Crystal record: BaHg2Si2S7 (Pc)

This crystal was built from BaHg2Si2Se7 (Pc; itself made from BaGa4Se7 by substitution) by replacing Se by S.

How was it computed?
PBEsol: plane-wave DFT (VASP), gave the structure
HSE06@PBE: hybrid DFT (GPAW), at the PBEsol geometry
r2SCAN: meta-GGA DFT (VASP), at the PBEsol geometry

Computing times, on virtual CPUs of a shared server
Method | k-points | One run
PBEsol (VASP) | 3×3×2 | not given
r2SCAN (VASP) | 3×3×2 | not given
HSE06@PBE (GPAW) | 2×2×1 | 3.1 min on 6 CPUs
One run is the wall time to compute the 24-atom cell from scratch, at fixed geometry with those k-points, plus any analysis of its bands, orbitals and charges, which differs between methods.

Spin-orbit coupling is left out of the properties listed below, though the crystal holds Hg. The formation energy's elemental references include the S8 molecule.

Where are the atoms?
Monoclinic, Pc (No. 7), with a = 6.670 Å, b = 7.480 Å, c = 14.106 Å, β = 112.9°
Si 2a (0.024, 0.244, 0.2578), 2a (0.506, 0.198, 0.2100)
S 2a (0.883, 0.309, 0.0986), 2a (0.975, 0.718, 0.0240), 2a (0.388, 0.107, 0.0577), 2a (0.322, 0.084, 0.2979), 2a (0.100, 0.484, 0.3446), 2a (0.556, 0.475, 0.2362), 2a (0.815, 0.060, 0.2940)
Ba 2a (0.499, 0.681, 0.0283)
Hg 2a (0.991, 0.031, 0.0477), 2a (0.172, 0.601, 0.1953)

What does the calculation predict?
Property | Method and value
Band gap (eV) | PBEsol gives 1.86, HSE06@PBE gives 2.92, r2SCAN gives 2.30
Formation energy (eV/atom) | PBEsol gives −0.717
Volume per atom (Å³) | PBEsol gives 27.01
Harmonic-mean electron mass (m_e) | PBEsol gives 0.422

In PBEsol the gap is direct; the valence edge is mainly S p; the conduction edge is mainly S p and Hg s. The machine-learned potential PET-OMAD-S+D3(BJ) has no result, as it relaxes the parent to another structure.